Relaxed structures: Ge2SSe

Sheets with different numbers of (001) layers were taken from layered Ge2SSe, stacked as in the bulk. Indices refer to the conventional cell of the ordered crystal (P21/c). Each sheet stands free in vacuum, and its atoms and in-plane lattice relaxed.

Ge2SSe (P21/c), relaxed in rev-vdW-DF2 (Quantum ESPRESSO):
{"group": "P2_1/c", "cell": {"a": 7.573, "b": 4.331, "c": 10.81, "beta": 90.02}, "sites": [["Ge", "4e", 0.117, 0.1122, 0.8745], ["Ge", "4e", 0.3649, 0.621, 0.6225], ["S", "4e", 0.1225, 0.5039, 0.1517], ["Se", "4e", 0.3737, 0.5076, 0.8569]]}

Ge2SSe (P21/c), relaxed in r2SCAN+rVV10 (VASP):
{"group": "P2_1/c", "cell": {"a": 7.401, "b": 4.479, "c": 10.786, "beta": 90.08}, "sites": [["Ge", "4e", 0.1164, 0.6152, 0.6265], ["Ge", "4e", 0.3659, 0.1272, 0.877], ["S", "4e", 0.1225, 0.0184, 0.3459], ["Se", "4e", 0.3727, 0.5051, 0.1464]]}

Ge2SSe (P21/c), relaxed in LDA (SIESTA):
{"group": "P2_1/c", "cell": {"a": 7.572, "b": 4.181, "c": 10.565, "beta": 90.01}, "sites": [["Ge", "4e", 0.1153, 0.6062, 0.6207], ["Ge", "4e", 0.3635, 0.1185, 0.8837], ["S", "4e", 0.122, 0.5068, 0.8511], ["Se", "4e", 0.3727, 0.0132, 0.6415]]}

A sheet of Ge2SSe (P21/c), 1 layer, relaxed in rev-vdW-DF2 (Quantum ESPRESSO):
8
Lattice="4.2784 0 0 0 7.6433 0 0 0 15.7659" pbc="T T F"
Ge 0.462 0.883 6.608
Se 2.203 2.862 6.596
Ge 0.48 4.84 6.662
S 2.153 6.686 6.794
S 0.014 0.949 8.972
Ge 2.619 2.795 9.104
Se 0.064 4.773 9.17
Ge 2.601 6.752 9.158

A sheet of Ge2SSe (P21/c), 1 layer, relaxed in r2SCAN+rVV10 (VASP) (doubtful: it relaxed to a cell whose proportions differ from the given one's by over 8%):
8
Lattice="4.6192 0 0 0 7.2869 0 0 0 15.7659" pbc="T T F"
Ge 0.586 0.828 6.566
Ge 0.601 4.63 6.603
Se 2.293 2.727 6.712
S 2.239 6.379 6.892
S 4.549 0.901 8.874
Se 4.602 4.553 9.054
Ge 2.91 2.649 9.163
Ge 2.896 6.451 9.2

A sheet of Ge2SSe (P21/c), 1 layer, relaxed in LDA (SIESTA) (doubtful: it relaxed to a cell whose proportions differ from the given one's by over 8%):
8
Lattice="4.0087 0 0 0 7.741 0 0 0 15.7659" pbc="T T F"
Se 2.132 2.901 6.52
Ge 0.352 0.897 6.669
Ge 0.369 4.904 6.718
S 2.11 6.768 6.719
S 0.106 0.965 9.047
Ge 2.374 2.829 9.048
Ge 2.357 6.836 9.097
Se 0.127 4.831 9.246

A sheet of Ge2SSe (P21/c), 2 layers, relaxed in rev-vdW-DF2 (Quantum ESPRESSO):
16
Lattice="4.3318 -0.0008 0 -0.0015 7.5904 0 0 0 21.1728" pbc="T T F"
Ge 0.462 0.874 6.591
Ge 0.502 4.816 6.57
Se 2.197 2.831 6.655
S 2.142 6.651 6.843
S 4.317 0.932 8.968
Se 0.036 4.739 9.067
Ge 2.663 2.766 9.185
Ge 2.652 6.695 9.23
Ge 1.679 0.879 11.943
Ge 1.668 4.807 11.988
Se 4.295 2.834 12.106
S 0.013 6.642 12.205
S 2.189 0.923 14.33
Se 2.134 4.742 14.517
Ge 3.828 2.758 14.603
Ge 3.869 6.699 14.582

A sheet of Ge2SSe (P21/c), 2 layers, relaxed in r2SCAN+rVV10 (VASP):
16
Lattice="4.5425 -0.0008 0 -0.0015 7.3475 0 0 0 21.1728" pbc="T T F"
Ge 0.501 0.835 6.582
Ge 0.547 4.665 6.56
Se 2.212 2.736 6.724
S 2.154 6.438 6.89
S 4.434 0.9 8.918
Se 4.497 4.589 9.015
Ge 2.814 2.68 9.203
Ge 2.795 6.48 9.231
Ge 1.746 0.851 11.942
Ge 1.727 4.651 11.97
Se 0.044 2.742 12.158
S 0.107 6.432 12.255
S 2.387 0.894 14.283
Se 2.329 4.596 14.449
Ge 3.994 2.666 14.613
Ge 4.04 6.497 14.591

A sheet of Ge2SSe (P21/c), 2 layers, relaxed in LDA (SIESTA):
16
Lattice="4.0929 -0.0009 0 -0.0015 7.6738 0 0 0 21.1728" pbc="T T F"
Se 2.122 2.864 6.643
Ge 0.41 4.872 6.636
Ge 0.367 0.879 6.67
S 2.09 6.724 6.853
S 0.046 0.948 9.06
Se 0.068 4.796 9.148
Ge 2.449 2.793 9.194
Ge 2.444 6.782 9.257
Ge 1.648 0.875 11.916
Se 4.023 2.861 12.025
Ge 1.642 4.864 11.979
S 4.045 6.709 12.113
S 2.001 0.933 14.32
Ge 3.681 2.784 14.536
Se 1.97 4.793 14.53
Ge 3.724 6.777 14.503
